Relaxed structures: MnS

In MnS, every Mn atom was replaced by Ni, Cd or Hg. Each began in the structure of MnS, and the atoms and the lattice relaxed within its symmetry.

NiS (Cmc21), unstable to distortion according to a learned potential, relaxed in PBE (VASP):
{"group": "Cmc2_1", "cell": {"a": 3.489, "b": 6.059, "c": 6.088}, "sites": [["Ni", "4a", 0, 0.3334, 0.9932], ["S", "4a", 0, 0.3337, 0.6318]]}

CdS (Cmc21), relaxed in PBE (VASP):
{"group": "Cmc2_1", "cell": {"a": 4.204, "b": 7.281, "c": 6.842}, "sites": [["Cd", "4a", 0, 0.3331, 0.0008], ["S", "4a", 0, 0.3336, 0.6242]]}

HgS (Cmc21), relaxed in PBE (VASP):
{"group": "Cmc2_1", "cell": {"a": 4.245, "b": 7.352, "c": 6.928}, "sites": [["Hg", "4a", 0, 0.3336, 0.5008], ["S", "4a", 0, 0.3331, 0.1242]]}

NiS (Cmc21), held on the lattice of MnS, spin-polarized, relaxed in PBE (VASP):
{"group": "Cmc2_1", "cell": {"a": 3.901, "b": 6.631, "c": 6.403}, "sites": [["Ni", "4a", 0, 0.3329, 0.0007], ["S", "4a", 0, 0.332, 0.3743]]}
